Relaxed structures: YLuSi2

In YLuSi2, every Y atom was replaced by Ca, Sc, Zr or La. Each began in the structure of YLuSi2, and the atoms and the lattice relaxed within its symmetry.

YLuSi2 (Amm2), relaxed in PBEsol:
{"group": "Amm2", "cell": {"a": 3.762, "b": 4.17, "c": 10.313}, "sites": [["Lu", "2b", 0.5, 0, 0.1399], ["Si", "2a", 0, 0, 0.5782], ["Si", "2b", 0.5, 0, 0.4231], ["Y", "2a", 0, 0, 0.8588]]}

YLuSi2 (Amm2), relaxed in r2SCAN+D3(BJ):
{"group": "Amm2", "cell": {"a": 3.775, "b": 4.192, "c": 10.35}, "sites": [["Lu", "2a", 0, 0, 0.1399], ["Si", "2a", 0, 0, 0.4236], ["Si", "2b", 0.5, 0, 0.5779], ["Y", "2b", 0.5, 0, 0.8586]]}

YLuSi2 (Amm2), relaxed in HSEsol:
{"group": "Amm2", "cell": {"a": 3.757, "b": 4.189, "c": 10.346}, "sites": [["Lu", "2b", 0.5, 0, 0.1402], ["Si", "2a", 0, 0, 0.5774], ["Si", "2b", 0.5, 0, 0.4235], ["Y", "2a", 0, 0, 0.8589]]}

YLuSi2 (Amm2), relaxed in HSE06:
{"group": "Amm2", "cell": {"a": 3.782, "b": 4.225, "c": 10.423}, "sites": [["Lu", "2a", 0, 0, 0.1403], ["Si", "2a", 0, 0, 0.4235], ["Si", "2b", 0.5, 0, 0.5773], ["Y", "2b", 0.5, 0, 0.859]]}

CaLuSi2 (Amm2), relaxed in PBEsol:
{"group": "Amm2", "cell": {"a": 3.759, "b": 4.267, "c": 10.428}, "sites": [["Ca", "2b", 0.5, 0, 0.8568], ["Lu", "2a", 0, 0, 0.1379], ["Si", "2a", 0, 0, 0.4283], ["Si", "2b", 0.5, 0, 0.577]]}

CaLuSi2 (Amm2), relaxed in r2SCAN+D3(BJ):
{"group": "Amm2", "cell": {"a": 3.77, "b": 4.287, "c": 10.454}, "sites": [["Ca", "2b", 0.5, 0, 0.8566], ["Lu", "2a", 0, 0, 0.1376], ["Si", "2a", 0, 0, 0.4291], ["Si", "2b", 0.5, 0, 0.5767]]}

CaLuSi2 (Amm2), relaxed in HSEsol:
{"group": "Amm2", "cell": {"a": 3.764, "b": 4.292, "c": 10.464}, "sites": [["Ca", "2a", 0, 0, 0.8568], ["Lu", "2b", 0.5, 0, 0.1373], ["Si", "2a", 0, 0, 0.5767], ["Si", "2b", 0.5, 0, 0.4293]]}

CaLuSi2 (Amm2), relaxed in HSE06:
{"group": "Amm2", "cell": {"a": 3.789, "b": 4.332, "c": 10.554}, "sites": [["Ca", "2a", 0, 0, 0.8566], ["Lu", "2b", 0.5, 0, 0.1372], ["Si", "2a", 0, 0, 0.5765], ["Si", "2b", 0.5, 0, 0.4296]]}

LuScSi2 (Amm2), relaxed in PBEsol:
{"group": "Amm2", "cell": {"a": 3.679, "b": 4.029, "c": 9.997}, "sites": [["Lu", "2a", 0, 0, 0.1404], ["Sc", "2b", 0.5, 0, 0.8608], ["Si", "2a", 0, 0, 0.4193], ["Si", "2b", 0.5, 0, 0.5795]]}

LuScSi2 (Amm2), relaxed in r2SCAN+D3(BJ):
{"group": "Amm2", "cell": {"a": 3.686, "b": 4.045, "c": 10.015}, "sites": [["Lu", "2a", 0, 0, 0.1406], ["Sc", "2b", 0.5, 0, 0.8607], ["Si", "2a", 0, 0, 0.4198], ["Si", "2b", 0.5, 0, 0.579]]}

LuScSi2 (Amm2), relaxed in HSEsol:
{"group": "Amm2", "cell": {"a": 3.672, "b": 4.047, "c": 10.025}, "sites": [["Lu", "2a", 0, 0, 0.1407], ["Sc", "2b", 0.5, 0, 0.8608], ["Si", "2a", 0, 0, 0.4197], ["Si", "2b", 0.5, 0, 0.5788]]}

LuScSi2 (Amm2), relaxed in HSE06:
{"group": "Amm2", "cell": {"a": 3.696, "b": 4.084, "c": 10.1}, "sites": [["Lu", "2a", 0, 0, 0.1408], ["Sc", "2b", 0.5, 0, 0.8608], ["Si", "2a", 0, 0, 0.4198], ["Si", "2b", 0.5, 0, 0.5785]]}

LuZrSi2 (Amm2), relaxed in PBEsol:
{"group": "Amm2", "cell": {"a": 3.748, "b": 3.875, "c": 10.015}, "sites": [["Lu", "2a", 0, 0, 0.1433], ["Si", "2a", 0, 0, 0.4189], ["Si", "2b", 0.5, 0, 0.5782], ["Zr", "2b", 0.5, 0, 0.8596]]}

LuZrSi2 (Amm2), relaxed in r2SCAN+D3(BJ):
{"group": "Amm2", "cell": {"a": 3.752, "b": 3.891, "c": 10.039}, "sites": [["Lu", "2b", 0.5, 0, 0.1435], ["Si", "2a", 0, 0, 0.5776], ["Si", "2b", 0.5, 0, 0.4195], ["Zr", "2a", 0, 0, 0.8595]]}

LuZrSi2 (Amm2), relaxed in HSEsol:
{"group": "Amm2", "cell": {"a": 3.736, "b": 3.892, "c": 10.036}, "sites": [["Lu", "2a", 0, 0, 0.1437], ["Si", "2a", 0, 0, 0.4188], ["Si", "2b", 0.5, 0, 0.5777], ["Zr", "2b", 0.5, 0, 0.8598]]}

LuZrSi2 (Amm2), relaxed in HSE06:
{"group": "Amm2", "cell": {"a": 3.758, "b": 3.925, "c": 10.105}, "sites": [["Lu", "2b", 0.5, 0, 0.1438], ["Si", "2a", 0, 0, 0.5776], ["Si", "2b", 0.5, 0, 0.4187], ["Zr", "2a", 0, 0, 0.86]]}

LaLuSi2 (Amm2), relaxed in PBEsol:
{"group": "Amm2", "cell": {"a": 3.838, "b": 4.329, "c": 10.728}, "sites": [["La", "2a", 0, 0, 0.8564], ["Lu", "2b", 0.5, 0, 0.1351], ["Si", "2a", 0, 0, 0.5765], ["Si", "2b", 0.5, 0, 0.432]]}

LaLuSi2 (Amm2), relaxed in r2SCAN+D3(BJ):
{"group": "Amm2", "cell": {"a": 3.857, "b": 4.358, "c": 10.793}, "sites": [["La", "2b", 0.5, 0, 0.8561], ["Lu", "2a", 0, 0, 0.1343], ["Si", "2a", 0, 0, 0.4329], ["Si", "2b", 0.5, 0, 0.5768]]}

LaLuSi2 (Amm2), relaxed in HSEsol:
{"group": "Amm2", "cell": {"a": 3.842, "b": 4.365, "c": 10.747}, "sites": [["La", "2b", 0.5, 0, 0.8573], ["Lu", "2a", 0, 0, 0.1353], ["Si", "2a", 0, 0, 0.4311], ["Si", "2b", 0.5, 0, 0.5764]]}

LaLuSi2 (Amm2), relaxed in HSE06:
{"group": "Amm2", "cell": {"a": 3.87, "b": 4.4, "c": 10.826}, "sites": [["La", "2a", 0, 0, 0.8574], ["Lu", "2b", 0.5, 0, 0.1353], ["Si", "2a", 0, 0, 0.5763], ["Si", "2b", 0.5, 0, 0.431]]}

LuZrSi2 (Amm2), held on the lattice of YLuSi2, relaxed in r2SCAN:
{"group": "Amm2", "cell": {"a": 3.793, "b": 4.214, "c": 10.402}, "sites": [["Lu", "2b", 0.5, 0, 0.1408], ["Si", "2a", 0, 0, 0.5781], ["Si", "2b", 0.5, 0, 0.4182], ["Zr", "2a", 0, 0, 0.8629]]}

LuZrSi2 (Amm2), held on the lattice of YLuSi2, relaxed in PBEsol:
{"group": "Amm2", "cell": {"a": 3.762, "b": 4.17, "c": 10.313}, "sites": [["Lu", "2b", 0.5, 0, 0.1407], ["Si", "2a", 0, 0, 0.5789], ["Si", "2b", 0.5, 0, 0.4177], ["Zr", "2a", 0, 0, 0.8627]]}

LuZrSi2 (Amm2), held on the lattice of YLuSi2, relaxed in r2SCAN+D3(BJ):
{"group": "Amm2", "cell": {"a": 3.775, "b": 4.192, "c": 10.351}, "sites": [["Lu", "2b", 0.5, 0, 0.141], ["Si", "2a", 0, 0, 0.5783], ["Si", "2b", 0.5, 0, 0.4182], ["Zr", "2a", 0, 0, 0.8625]]}

LuZrSi2 (Amm2), held on the lattice of YLuSi2, relaxed in HSEsol:
{"group": "Amm2", "cell": {"a": 3.757, "b": 4.19, "c": 10.349}, "sites": [["Lu", "2b", 0.5, 0, 0.1417], ["Si", "2a", 0, 0, 0.5776], ["Si", "2b", 0.5, 0, 0.4178], ["Zr", "2a", 0, 0, 0.8629]]}

LuZrSi2 (Amm2), held on the lattice of YLuSi2, relaxed in HSE06:
{"group": "Amm2", "cell": {"a": 3.782, "b": 4.225, "c": 10.424}, "sites": [["Lu", "2b", 0.5, 0, 0.1419], ["Si", "2a", 0, 0, 0.5772], ["Si", "2b", 0.5, 0, 0.4179], ["Zr", "2a", 0, 0, 0.863]]}
